Relaxed structures from a DFT study of Zn on Mo's site in MoSe2 (P63/mmc)

They can include metastable forms and reference structures, such as a clean host or a free molecule. Learned potentials proposed many of the starting structures, and made any amorphous part.

A periodic cell (Mo17Se36Zn, charge -2, atomic moments summing to 1.7 μB), relaxed in r2SCAN+rVV10:
54
Lattice="9.916 0 0 4.958 8.5875 0 0 0 13.0926" pbc="T T T"
Se 1.72 0.897 1.606
Se 4.971 0.937 1.563
Se 8.239 0.94 1.632
Se 3.268 3.796 1.644
Se 6.621 3.815 1.627
Se 9.902 3.916 1.603
Se 4.96 6.684 1.627
Se 8.286 6.698 1.567
Se 11.56 6.709 1.568
Mo 3.395 1.845 3.27
Mo 6.526 1.884 3.268
Zn 9.969 1.953 3.277
Mo 4.949 4.763 3.269
Mo 8.233 4.872 3.269
Mo 11.557 4.88 3.267
Mo 6.675 7.554 3.269
Mo 9.921 7.642 3.269
Mo 13.165 7.57 3.272
Se 1.723 0.896 4.931
Se 8.234 0.935 4.915
Se 3.266 3.798 4.894
Se 6.622 3.815 4.908
Se 9.901 3.917 4.938
Se 4.961 6.683 4.914
Se 4.975 0.936 4.975
Se 8.286 6.697 4.97
Se 11.557 6.704 4.97
Se 13.22 7.637 8.149
Se 3.303 1.906 8.152
Se 6.612 1.905 8.152
Se 9.915 1.908 8.155
Se 4.955 4.77 8.156
Se 8.262 4.768 8.152
Se 11.565 4.768 8.151
Se 6.607 7.633 8.153
Se 9.914 7.636 8.159
Mo 1.659 0.955 9.815
Mo 4.961 0.962 9.818
Mo 8.265 0.956 9.816
Mo 3.305 3.817 9.816
Mo 6.614 3.817 9.816
Mo 9.919 3.824 9.816
Mo 4.959 6.684 9.816
Mo 8.262 6.68 9.816
Mo 11.576 6.681 9.815
Se 3.301 1.905 11.482
Se 6.614 1.904 11.482
Se 9.915 1.907 11.477
Se 4.956 4.768 11.476
Se 8.261 4.767 11.478
Se 11.567 4.769 11.479
Se 6.608 7.634 11.48
Se 9.917 7.63 11.474
Se 13.219 7.636 11.48

A periodic cell (Mo17Se36Zn), relaxed in r2SCAN+rVV10:
54
Lattice="9.916 0 0 4.958 8.5875 0 0 0 13.0926" pbc="T T T"
Se 8.294 6.701 1.533
Se 1.773 0.84 1.567
Se 5.018 0.956 1.612
Se 3.263 3.796 1.632
Se 6.618 3.808 1.63
Se 9.878 3.984 1.575
Se 4.953 6.677 1.625
Se 11.596 6.732 1.611
Se 8.339 0.988 1.678
Zn 10.119 2.031 3.235
Mo 3.35 1.833 3.253
Mo 6.589 1.914 3.305
Mo 4.95 4.76 3.277
Mo 8.19 4.91 3.275
Mo 11.524 4.852 3.258
Mo 6.685 7.497 3.269
Mo 9.921 7.641 3.276
Mo 13.221 7.6 3.302
Se 1.725 0.859 4.927
Se 4.966 0.953 4.947
Se 3.247 3.784 4.889
Se 6.613 3.824 4.943
Se 9.876 3.945 4.938
Se 4.965 6.668 4.941
Se 11.57 6.694 4.948
Se 8.263 0.946 4.959
Se 8.289 6.703 5.01
Se 3.314 1.912 8.159
Se 6.621 1.912 8.156
Se 9.928 1.915 8.159
Se 4.962 4.773 8.161
Se 8.271 4.775 8.161
Se 11.578 4.776 8.158
Se 6.617 7.639 8.163
Se 9.927 7.642 8.162
Se 13.231 7.641 8.157
Mo 1.667 0.962 9.819
Mo 4.972 0.966 9.817
Mo 8.278 0.964 9.816
Mo 3.315 3.823 9.818
Mo 6.621 3.823 9.816
Mo 9.929 3.828 9.816
Mo 4.968 6.686 9.817
Mo 8.274 6.687 9.816
Mo 11.585 6.688 9.816
Se 3.316 1.911 11.478
Se 6.623 1.912 11.475
Se 9.926 1.915 11.476
Se 4.964 4.773 11.474
Se 8.27 4.775 11.47
Se 11.577 4.778 11.476
Se 6.617 7.636 11.473
Se 9.929 7.639 11.471
Se 13.231 7.641 11.475

A periodic cell (Mo17Se36Zn, atomic moments summing to 1.6 μB), relaxed in r2SCAN+rVV10:
54
Lattice="9.916 0 0 4.958 8.5875 0 0 0 13.0926" pbc="T T T"
Se 8.296 6.701 1.541
Se 1.728 0.853 1.606
Se 4.959 0.939 1.578
Se 3.279 3.809 1.632
Se 6.622 3.813 1.619
Se 9.871 3.939 1.607
Se 4.962 6.681 1.608
Se 11.541 6.69 1.568
Se 8.27 0.941 1.685
Mo 3.358 1.876 3.265
Mo 6.529 1.911 3.276
Zn 10.057 2.009 3.277
Mo 4.961 4.773 3.269
Mo 8.212 4.9 3.271
Mo 11.561 4.851 3.272
Mo 6.69 7.514 3.267
Mo 13.176 7.546 3.263
Mo 9.911 7.634 3.269
Se 1.722 0.851 4.927
Se 8.26 0.945 4.858
Se 3.28 3.806 4.905
Se 6.62 3.819 4.927
Se 9.875 3.947 4.94
Se 4.959 6.685 4.923
Se 4.946 0.936 4.961
Se 8.296 6.701 4.997
Se 11.549 6.698 4.968
Se 3.301 1.906 8.158
Se 6.609 1.905 8.157
Se 9.913 1.906 8.158
Se 4.952 4.768 8.158
Se 8.258 4.768 8.159
Se 11.565 4.768 8.156
Se 6.605 7.63 8.16
Se 9.914 7.635 8.162
Se 13.218 7.633 8.158
Mo 1.654 0.956 9.817
Mo 4.96 0.959 9.816
Mo 8.266 0.957 9.816
Mo 3.305 3.818 9.816
Mo 6.611 3.818 9.816
Mo 9.918 3.82 9.815
Mo 4.959 6.68 9.817
Mo 8.264 6.681 9.816
Mo 11.573 6.68 9.816
Se 3.301 1.905 11.476
Se 6.61 1.905 11.475
Se 9.913 1.907 11.474
Se 4.953 4.766 11.474
Se 8.258 4.767 11.473
Se 11.565 4.768 11.474
Se 6.606 7.63 11.473
Se 9.916 7.631 11.471
Se 13.218 7.633 11.475

A periodic cell (Mo17Se36Zn, charge +2), relaxed in r2SCAN+rVV10:
54
Lattice="9.916 0 0 4.958 8.5875 0 0 0 13.0926" pbc="T T T"
Se 7.982 0.783 1.403
Se 1.855 0.794 1.544
Se 8.317 6.638 1.648
Se 4.932 0.938 1.679
Se 6.63 3.835 1.701
Se 9.888 3.886 1.746
Se 4.969 6.65 1.654
Se 11.516 6.615 1.687
Se 3.242 3.795 1.761
Zn 9.839 1.662 2.656
Mo 6.574 1.905 3.309
Mo 4.953 4.764 3.349
Mo 6.683 7.552 3.303
Mo 13.181 7.608 3.269
Mo 3.35 1.861 3.392
Mo 8.227 4.875 3.425
Mo 9.914 7.631 3.362
Mo 11.546 4.827 3.452
Se 8.448 1.088 4.752
Se 1.641 0.974 4.897
Se 5.016 0.964 5.01
Se 3.304 3.813 5.038
Se 6.614 3.803 5.013
Se 4.951 6.725 4.951
Se 11.615 6.776 5.029
Se 9.888 3.981 5.089
Se 8.247 6.748 5.085
Se 3.301 1.905 8.107
Se 6.618 1.902 8.108
Se 9.917 1.909 8.12
Se 4.957 4.776 8.106
Se 8.272 4.773 8.109
Se 11.559 4.772 8.106
Se 6.612 7.646 8.11
Se 9.917 7.638 8.114
Se 13.221 7.646 8.106
Mo 3.309 3.823 9.747
Mo 6.618 3.825 9.745
Mo 4.964 6.689 9.75
Mo 1.658 0.963 9.767
Mo 4.964 0.963 9.755
Mo 8.271 0.961 9.768
Mo 9.923 3.825 9.761
Mo 8.267 6.687 9.752
Mo 11.575 6.687 9.752
Se 3.311 1.918 11.415
Se 6.607 1.921 11.41
Se 9.917 1.913 11.429
Se 4.958 4.772 11.406
Se 8.26 4.774 11.414
Se 11.575 4.774 11.414
Se 6.612 7.63 11.415
Se 9.918 7.636 11.414
Se 13.224 7.628 11.41

A periodic cell (Mo17Se36Zn, charge -1, atomic moments summing to 0.9 μB), relaxed in r2SCAN+rVV10:
54
Lattice="9.916 0 0 4.958 8.5875 0 0 0 13.0926" pbc="T T T"
Se 1.723 0.88 1.601
Se 4.961 0.947 1.592
Se 8.221 0.92 1.615
Se 3.285 3.808 1.633
Se 6.628 3.815 1.623
Se 9.892 3.921 1.608
Se 4.964 6.695 1.619
Se 8.292 6.698 1.556
Se 11.556 6.692 1.577
Mo 3.36 1.878 3.269
Mo 6.542 1.899 3.272
Zn 9.964 1.946 3.275
Mo 4.959 4.776 3.27
Mo 8.236 4.88 3.27
Mo 11.567 4.853 3.27
Mo 6.687 7.548 3.269
Mo 9.918 7.634 3.269
Mo 13.171 7.565 3.267
Se 1.721 0.877 4.934
Se 4.959 0.945 4.948
Se 8.216 0.92 4.929
Se 3.284 3.809 4.907
Se 6.628 3.816 4.917
Se 9.895 3.924 4.937
Se 4.964 6.696 4.918
Se 8.293 6.697 4.982
Se 11.557 6.693 4.96
Se 3.303 1.907 8.155
Se 6.61 1.906 8.154
Se 9.915 1.907 8.156
Se 4.955 4.769 8.158
Se 8.261 4.769 8.155
Se 11.566 4.769 8.154
Se 6.607 7.633 8.157
Se 9.915 7.636 8.16
Se 13.22 7.635 8.154
Mo 1.657 0.956 9.816
Mo 4.962 0.962 9.817
Mo 8.265 0.956 9.816
Mo 3.306 3.818 9.816
Mo 6.614 3.818 9.816
Mo 9.919 3.822 9.815
Mo 4.96 6.683 9.816
Mo 8.264 6.681 9.816
Mo 11.576 6.681 9.815
Se 3.302 1.906 11.479
Se 6.612 1.905 11.478
Se 9.914 1.907 11.475
Se 4.956 4.768 11.473
Se 8.261 4.768 11.475
Se 11.567 4.769 11.476
Se 6.609 7.633 11.477
Se 9.918 7.632 11.472
Se 13.219 7.634 11.478

A periodic cell (Mo17Se36Zn, charge -1, atomic moments summing to 2.6 μB), relaxed in r2SCAN+rVV10:
54
Lattice="9.916 0 0 4.958 8.5875 0 0 0 13.0926" pbc="T T T"
Se 1.721 0.9 1.581
Se 4.993 0.948 1.589
Se 8.264 0.931 1.621
Se 3.274 3.807 1.633
Se 6.622 3.804 1.637
Se 9.887 3.896 1.595
Se 4.964 6.678 1.617
Se 8.276 6.695 1.583
Se 11.553 6.684 1.584
Mo 3.356 1.856 3.256
Mo 6.555 1.881 3.294
Zn 9.989 1.968 3.273
Mo 4.951 4.765 3.27
Mo 11.548 4.845 3.278
Mo 8.257 4.85 3.273
Mo 6.67 7.586 3.268
Mo 9.922 7.641 3.269
Mo 13.172 7.594 3.25
Se 1.691 0.894 4.939
Se 8.238 0.955 4.926
Se 3.277 3.796 4.901
Se 6.617 3.822 4.923
Se 4.952 6.689 4.907
Se 11.575 6.713 4.949
Se 4.944 0.943 4.955
Se 9.905 3.914 4.962
Se 8.279 6.69 4.956
Se 3.303 1.907 8.157
Se 6.612 1.905 8.153
Se 9.915 1.908 8.155
Se 4.954 4.77 8.157
Se 8.262 4.769 8.156
Se 11.566 4.77 8.155
Se 6.606 7.632 8.157
Se 9.915 7.633 8.162
Se 13.222 7.635 8.156
Mo 1.656 0.955 9.816
Mo 4.961 0.96 9.816
Mo 8.266 0.957 9.816
Mo 3.305 3.817 9.816
Mo 6.612 3.817 9.813
Mo 9.918 3.821 9.815
Mo 4.958 6.681 9.818
Mo 8.262 6.68 9.816
Mo 11.574 6.681 9.816
Se 3.303 1.905 11.478
Se 6.613 1.907 11.475
Se 9.915 1.908 11.476
Se 4.956 4.766 11.474
Se 8.26 4.768 11.473
Se 11.567 4.769 11.475
Se 6.608 7.633 11.475
Se 9.915 7.631 11.47
Se 13.22 7.635 11.479

A periodic cell (Mo17Se36Zn, charge +1, atomic moments summing to 0.7 μB), relaxed in r2SCAN+rVV10:
54
Lattice="9.916 0 0 4.958 8.5875 0 0 0 13.0926" pbc="T T T"
Se 8.296 6.708 1.524
Se 1.778 0.817 1.579
Se 5.011 0.948 1.597
Se 3.26 3.794 1.636
Se 6.613 3.81 1.619
Se 9.859 4.001 1.577
Se 4.96 6.662 1.607
Se 11.578 6.722 1.594
Se 8.377 1.002 1.744
Mo 3.353 1.835 3.257
Mo 6.568 1.931 3.305
Zn 10.162 2.067 3.254
Mo 4.951 4.76 3.277
Mo 8.173 4.915 3.275
Mo 11.526 4.854 3.264
Mo 6.683 7.477 3.273
Mo 9.921 7.642 3.274
Mo 13.225 7.571 3.287
Se 1.731 0.827 4.932
Se 8.298 0.972 4.902
Se 3.246 3.785 4.895
Se 9.86 3.974 4.947
Se 4.963 6.661 4.947
Se 4.958 0.942 4.962
Se 6.609 3.831 4.953
Se 8.296 6.702 5.019
Se 11.564 6.704 4.959
Se 3.313 1.912 8.159
Se 6.622 1.909 8.156
Se 9.924 1.912 8.159
Se 4.959 4.773 8.159
Se 8.268 4.775 8.16
Se 11.578 4.776 8.157
Se 6.615 7.636 8.163
Se 9.927 7.641 8.162
Se 13.23 7.641 8.158
Mo 1.665 0.964 9.817
Mo 4.974 0.966 9.813
Mo 8.277 0.963 9.815
Mo 3.316 3.823 9.817
Mo 6.621 3.824 9.813
Mo 9.93 3.826 9.813
Mo 4.968 6.687 9.816
Mo 8.275 6.688 9.815
Mo 11.585 6.689 9.815
Se 3.315 1.91 11.475
Se 6.621 1.912 11.472
Se 9.923 1.913 11.472
Se 4.963 4.771 11.472
Se 8.267 4.774 11.467
Se 11.576 4.776 11.472
Se 6.616 7.635 11.47
Se 9.928 7.638 11.468
Se 13.228 7.64 11.474

A periodic cell (Mo17Se36Zn, charge -4), relaxed in r2SCAN+rVV10:
54
Lattice="9.916 0 0 4.958 8.5875 0 0 0 13.0926" pbc="T T T"
Se 4.963 0.935 1.544
Se 1.686 0.916 1.63
Se 8.226 0.929 1.618
Se 3.275 3.794 1.636
Se 6.618 3.816 1.617
Se 9.907 3.904 1.596
Se 4.965 6.678 1.63
Se 8.278 6.699 1.576
Se 11.56 6.706 1.551
Mo 3.401 1.846 3.269
Mo 6.505 1.881 3.255
Zn 9.932 1.955 3.263
Mo 4.951 4.76 3.263
Mo 8.253 4.861 3.256
Mo 11.562 4.881 3.26
Mo 13.156 7.547 3.267
Mo 6.675 7.569 3.274
Mo 9.922 7.639 3.263
Se 1.712 0.902 4.928
Se 8.236 0.925 4.898
Se 3.272 3.8 4.892
Se 6.626 3.814 4.893
Se 9.905 3.889 4.916
Se 4.961 6.671 4.913
Se 4.977 0.933 4.981
Se 8.286 6.689 4.951
Se 11.557 6.699 4.975
Se 3.303 1.905 8.128
Se 6.616 1.899 8.128
Se 9.918 1.91 8.138
Se 4.958 4.77 8.131
Se 8.261 4.768 8.13
Se 11.567 4.767 8.13
Se 6.607 7.628 8.128
Se 9.918 7.635 8.138
Se 13.22 7.638 8.124
Mo 1.664 0.946 9.797
Mo 4.961 0.964 9.801
Mo 8.264 0.953 9.8
Mo 3.307 3.816 9.8
Mo 6.614 3.811 9.799
Mo 9.917 3.832 9.803
Mo 4.958 6.684 9.801
Mo 8.26 6.678 9.8
Mo 11.579 6.676 9.8
Se 3.301 1.904 11.472
Se 6.616 1.901 11.477
Se 9.919 1.907 11.461
Se 4.959 4.769 11.469
Se 8.256 4.769 11.47
Se 11.569 4.769 11.47
Se 6.609 7.634 11.472
Se 9.919 7.632 11.463
Se 13.218 7.64 11.471

A periodic cell (Mo17Se36Zn, charge -3, atomic moments summing to 0.9 μB), relaxed in r2SCAN+rVV10:
54
Lattice="9.916 0 0 4.958 8.5875 0 0 0 13.0926" pbc="T T T"
Se 1.696 0.907 1.61
Se 4.947 0.945 1.573
Se 8.232 0.936 1.641
Se 3.297 3.811 1.631
Se 6.634 3.809 1.63
Se 9.901 3.905 1.597
Se 4.96 6.693 1.633
Se 8.281 6.703 1.562
Se 11.556 6.69 1.581
Mo 3.376 1.882 3.271
Mo 6.519 1.872 3.268
Zn 9.991 1.968 3.272
Mo 4.965 4.77 3.27
Mo 11.582 4.846 3.267
Mo 8.254 4.89 3.266
Mo 6.687 7.558 3.273
Mo 9.902 7.633 3.27
Mo 13.158 7.568 3.274
Se 1.704 0.902 4.938
Se 8.231 0.932 4.902
Se 3.295 3.813 4.908
Se 6.637 3.808 4.902
Se 9.9 3.894 4.933
Se 4.96 6.688 4.915
Se 4.951 0.943 4.967
Se 8.285 6.698 4.977
Se 11.554 6.683 4.959
Se 3.301 1.907 8.149
Se 6.612 1.904 8.15
Se 11.566 4.768 8.15
Se 13.22 7.638 8.148
Se 9.915 1.909 8.154
Se 4.956 4.771 8.153
Se 8.262 4.769 8.151
Se 6.607 7.631 8.151
Se 9.914 7.635 8.158
Mo 1.659 0.951 9.815
Mo 4.958 0.963 9.817
Mo 8.262 0.954 9.815
Mo 3.304 3.815 9.816
Mo 6.614 3.815 9.815
Mo 9.916 3.826 9.817
Mo 4.958 6.684 9.816
Mo 8.259 6.678 9.816
Mo 11.576 6.678 9.814
Se 3.3 1.906 11.483
Se 6.614 1.903 11.484
Se 9.916 1.907 11.477
Se 4.958 4.768 11.479
Se 8.259 4.768 11.48
Se 11.568 4.769 11.481
Se 6.609 7.634 11.481
Se 9.917 7.631 11.473
Se 13.22 7.637 11.481

A periodic cell (Mo17Se36Zn, charge +1, atomic moments summing to 0.7 μB), relaxed in r2SCAN+rVV10:
54
Lattice="9.916 0 0 4.958 8.5875 0 0 0 13.0926" pbc="T T T"
Se 9.895 4.01 1.544
Se 8.307 6.742 1.481
Se 11.602 6.767 1.544
Se 1.77 0.894 1.582
Se 5.026 0.978 1.552
Se 3.27 3.819 1.591
Se 6.622 3.845 1.577
Se 4.974 6.715 1.58
Se 8.387 1.061 1.702
Mo 3.389 1.857 3.226
Mo 4.962 4.797 3.232
Mo 8.199 4.942 3.218
Mo 11.545 4.899 3.204
Mo 6.716 7.518 3.239
Mo 9.94 7.671 3.228
Mo 6.574 1.956 3.262
Mo 13.227 7.624 3.25
Zn 10.109 1.975 3.365
Se 3.258 3.814 4.849
Se 1.774 0.834 4.934
Se 4.982 0.967 4.927
Se 8.268 0.994 4.904
Se 6.622 3.864 4.895
Se 9.893 3.983 4.886
Se 4.972 6.699 4.897
Se 11.579 6.728 4.914
Se 8.321 6.712 4.97
Se 3.319 1.904 8.129
Se 6.624 1.901 8.127
Se 9.929 1.903 8.125
Se 4.963 4.762 8.128
Se 8.27 4.763 8.131
Se 11.582 4.765 8.127
Se 6.618 7.622 8.133
Se 9.929 7.629 8.132
Se 13.233 7.629 8.128
Mo 1.667 0.952 9.784
Mo 4.976 0.954 9.784
Mo 8.28 0.952 9.783
Mo 3.318 3.811 9.788
Mo 6.622 3.813 9.784
Mo 9.932 3.813 9.783
Mo 4.97 6.674 9.787
Mo 8.276 6.676 9.785
Mo 11.587 6.677 9.786
Se 3.317 1.899 11.443
Se 6.626 1.901 11.443
Se 9.929 1.903 11.44
Se 4.965 4.761 11.443
Se 8.271 4.763 11.437
Se 11.579 4.765 11.442
Se 6.618 7.625 11.438
Se 9.931 7.628 11.437
Se 13.233 7.632 11.444

A periodic cell (Mo17Se36Zn), relaxed in r2SCAN+rVV10:
54
Lattice="9.916 0 0 4.958 8.5875 0 0 0 13.0926" pbc="T T T"
Se 8.049 0.823 1.403
Se 1.781 0.821 1.596
Se 4.926 0.944 1.637
Se 6.595 3.827 1.63
Se 9.87 3.983 1.622
Se 4.958 6.645 1.621
Se 8.295 6.693 1.568
Se 11.539 6.656 1.637
Se 3.222 3.772 1.729
Zn 9.842 1.849 2.74
Mo 6.577 1.911 3.242
Mo 13.211 7.593 3.237
Mo 4.945 4.758 3.309
Mo 8.188 4.908 3.301
Mo 6.684 7.494 3.285
Mo 9.909 7.632 3.309
Mo 3.349 1.826 3.367
Mo 11.518 4.851 3.376
Se 8.479 1.074 4.709
Se 1.733 0.868 4.942
Se 6.626 3.794 4.941
Se 4.947 6.695 4.936
Se 5.042 0.95 4.968
Se 3.271 3.796 4.978
Se 9.883 3.961 4.972
Se 8.277 6.699 5.049
Se 11.608 6.761 4.97
Se 3.303 1.903 8.141
Se 6.618 1.905 8.143
Se 4.956 4.769 8.141
Se 8.266 4.769 8.146
Se 11.565 4.771 8.14
Se 6.61 7.638 8.149
Se 9.921 7.637 8.147
Se 13.224 7.641 8.144
Se 9.918 1.909 8.15
Mo 1.658 0.958 9.808
Mo 4.964 0.961 9.8
Mo 8.271 0.959 9.809
Mo 3.307 3.818 9.796
Mo 6.613 3.82 9.797
Mo 9.921 3.822 9.805
Mo 4.962 6.68 9.797
Mo 8.268 6.683 9.8
Mo 11.576 6.681 9.799
Se 3.31 1.911 11.46
Se 6.609 1.913 11.458
Se 9.919 1.911 11.47
Se 4.955 4.767 11.456
Se 8.26 4.771 11.457
Se 11.574 4.771 11.459
Se 6.61 7.628 11.458
Se 9.921 7.633 11.457
Se 13.225 7.626 11.456

A periodic cell (Mo17Se36Zn), relaxed in r2SCAN+rVV10:
54
Lattice="9.916 0 0 4.958 8.5875 0 0 0 13.0926" pbc="T T T"
Se 8.097 0.847 1.48
Se 1.728 0.834 1.642
Se 4.912 0.934 1.644
Se 6.577 3.808 1.631
Se 9.852 3.993 1.587
Se 4.945 6.644 1.638
Se 8.267 6.705 1.57
Se 11.531 6.661 1.635
Se 3.216 3.759 1.724
Zn 9.867 1.942 2.912
Mo 6.561 1.893 3.26
Mo 4.931 4.746 3.313
Mo 8.172 4.9 3.282
Mo 6.666 7.484 3.31
Mo 9.894 7.62 3.311
Mo 13.193 7.575 3.26
Mo 3.332 1.813 3.374
Mo 11.507 4.844 3.353
Se 8.418 1.022 4.782
Se 6.615 3.785 4.939
Se 9.867 3.917 4.937
Se 1.736 0.838 4.985
Se 5.021 0.933 4.98
Se 3.249 3.788 4.975
Se 4.93 6.673 4.953
Se 11.581 6.73 4.977
Se 8.271 6.668 5.052
Se 3.292 1.909 8.163
Se 6.605 1.912 8.165
Se 9.907 1.916 8.171
Se 4.945 4.775 8.163
Se 8.254 4.774 8.169
Se 11.553 4.776 8.162
Se 6.598 7.642 8.17
Se 9.909 7.643 8.169
Se 13.212 7.646 8.165
Mo 1.646 0.963 9.828
Mo 4.952 0.967 9.822
Mo 8.258 0.965 9.83
Mo 3.295 3.824 9.818
Mo 6.601 3.825 9.82
Mo 9.909 3.828 9.828
Mo 4.95 6.686 9.82
Mo 8.255 6.688 9.822
Mo 11.565 6.687 9.821
Se 3.296 1.916 11.482
Se 6.598 1.917 11.482
Se 9.907 1.916 11.491
Se 4.942 4.773 11.478
Se 8.247 4.778 11.479
Se 11.563 4.778 11.48
Se 6.598 7.635 11.48
Se 9.909 7.639 11.478
Se 13.213 7.634 11.48

A periodic cell (Mo17Se36Zn, charge -3, atomic moments summing to 0.9 μB), relaxed in r2SCAN+rVV10:
54
Lattice="9.916 0 0 4.958 8.5875 0 0 0 13.0926" pbc="T T T"
Se 1.69 0.978 1.617
Se 4.947 1.024 1.567
Se 8.25 1.022 1.624
Se 3.298 3.884 1.643
Se 6.65 3.885 1.637
Se 9.9 3.993 1.605
Se 4.971 6.758 1.627
Se 8.285 6.791 1.567
Se 11.565 6.771 1.588
Mo 3.385 1.949 3.282
Mo 6.536 1.935 3.255
Zn 10.172 2.147 3.318
Mo 4.973 4.845 3.273
Mo 11.584 4.928 3.279
Mo 8.267 4.984 3.275
Mo 6.681 7.629 3.28
Mo 9.909 7.726 3.272
Mo 13.187 7.657 3.261
Se 8.295 1.043 4.852
Se 3.304 3.89 4.913
Se 6.652 3.875 4.895
Se 4.962 6.759 4.919
Se 1.729 0.961 4.976
Se 4.975 1.025 4.974
Se 9.903 4.018 4.975
Se 8.291 6.789 4.984
Se 11.576 6.785 4.953
Se 3.308 1.902 8.156
Se 6.619 1.898 8.154
Se 9.919 1.904 8.159
Se 4.962 4.765 8.158
Se 8.266 4.765 8.158
Se 11.572 4.764 8.156
Se 6.61 7.626 8.157
Se 9.919 7.631 8.164
Se 13.225 7.634 8.154
Mo 1.663 0.948 9.82
Mo 4.965 0.958 9.823
Mo 8.268 0.951 9.822
Mo 3.31 3.811 9.822
Mo 6.618 3.808 9.821
Mo 9.922 3.821 9.822
Mo 4.962 6.678 9.822
Mo 8.264 6.675 9.822
Mo 11.581 6.674 9.82
Se 3.305 1.901 11.488
Se 6.62 1.898 11.493
Se 9.921 1.903 11.484
Se 4.963 4.763 11.485
Se 8.264 4.764 11.485
Se 11.573 4.764 11.486
Se 6.613 7.63 11.486
Se 9.922 7.627 11.48
Se 13.225 7.633 11.489

A periodic cell (Mo17Se36Zn, charge -4), relaxed in r2SCAN+rVV10:
54
Lattice="9.916 0 0 4.958 8.5875 0 0 0 13.0926" pbc="T T T"
Se 4.919 1.031 1.561
Se 8.157 0.986 1.557
Se 6.589 3.912 1.616
Se 9.89 4.036 1.565
Se 4.948 6.769 1.639
Se 8.236 6.806 1.6
Se 11.532 6.799 1.558
Se 1.61 1.041 1.697
Se 3.246 3.88 1.652
Zn 9.728 2.13 3.176
Mo 3.368 1.937 3.299
Mo 6.49 1.975 3.25
Mo 4.928 4.851 3.274
Mo 8.23 4.943 3.258
Mo 11.539 4.985 3.268
Mo 13.136 7.636 3.264
Mo 6.636 7.673 3.304
Mo 9.902 7.736 3.275
Se 8.242 1.02 4.878
Se 3.247 3.897 4.908
Se 6.603 3.901 4.9
Se 9.9 3.961 4.909
Se 4.93 6.758 4.929
Se 1.687 1.003 4.963
Se 4.968 1.029 4.987
Se 8.261 6.772 4.957
Se 11.539 6.799 4.982
Se 3.299 1.909 8.137
Se 6.614 1.906 8.14
Se 9.915 1.915 8.149
Se 4.955 4.774 8.137
Se 8.257 4.772 8.14
Se 11.564 4.772 8.14
Se 6.604 7.632 8.137
Se 9.914 7.639 8.148
Se 13.218 7.643 8.139
Mo 1.661 0.949 9.805
Mo 4.956 0.969 9.81
Mo 8.259 0.96 9.812
Mo 3.304 3.82 9.808
Mo 6.608 3.816 9.808
Mo 9.911 3.836 9.812
Mo 4.955 6.686 9.809
Mo 8.255 6.681 9.808
Mo 11.573 6.679 9.809
Se 3.297 1.91 11.479
Se 6.611 1.908 11.484
Se 9.918 1.913 11.471
Se 4.955 4.773 11.478
Se 8.251 4.775 11.477
Se 11.568 4.773 11.476
Se 6.606 7.637 11.478
Se 9.915 7.637 11.469
Se 13.218 7.641 11.476
